Relaxed structures: SnSi3C4

In SnSi3C4, every Sn atom was replaced by Ge or Pb. Each began in the structure of SnSi3C4, and the atoms and the lattice relaxed within its symmetry.

GeSi3C4 (Cm), relaxed in PBEsol (VASP):
{"group": "Cm", "cell": {"a": 11.562, "b": 3.112, "c": 5.39, "beta": 117.77}, "sites": [["C", "2a", 0.0629, 0.5, 0.888], ["C", "2a", 0.0667, 0, 0.4083], ["C", "2a", 0.3073, 0, 0.9748], ["C", "2a", 0.3129, 0.5, 0.4786], ["Ge", "2a", 0.4997, 0, 0.1678], ["Si", "2a", 0.0006, 0, 0.6662], ["Si", "2a", 0.2485, 0.5, 0.0816], ["Si", "2a", 0.2514, 0, 0.5847]]}

PbSi3C4 (Cm), held on the lattice of SnSi3C4, relaxed in PBEsol (VASP):
{"group": "Cm", "cell": {"a": 11.862, "b": 3.19, "c": 5.544, "beta": 117.46}, "sites": [["C", "2a", 0.0638, 0.5, 0.8668], ["C", "2a", 0.0812, 0, 0.4484], ["C", "2a", 0.2921, 0, 0.9612], ["C", "2a", 0.3154, 0.5, 0.477], ["Pb", "2a", 0.497, 0, 0.1691], ["Si", "2a", 0.0029, 0, 0.6658], ["Si", "2a", 0.2426, 0.5, 0.0734], ["Si", "2a", 0.255, 0, 0.5881]]}
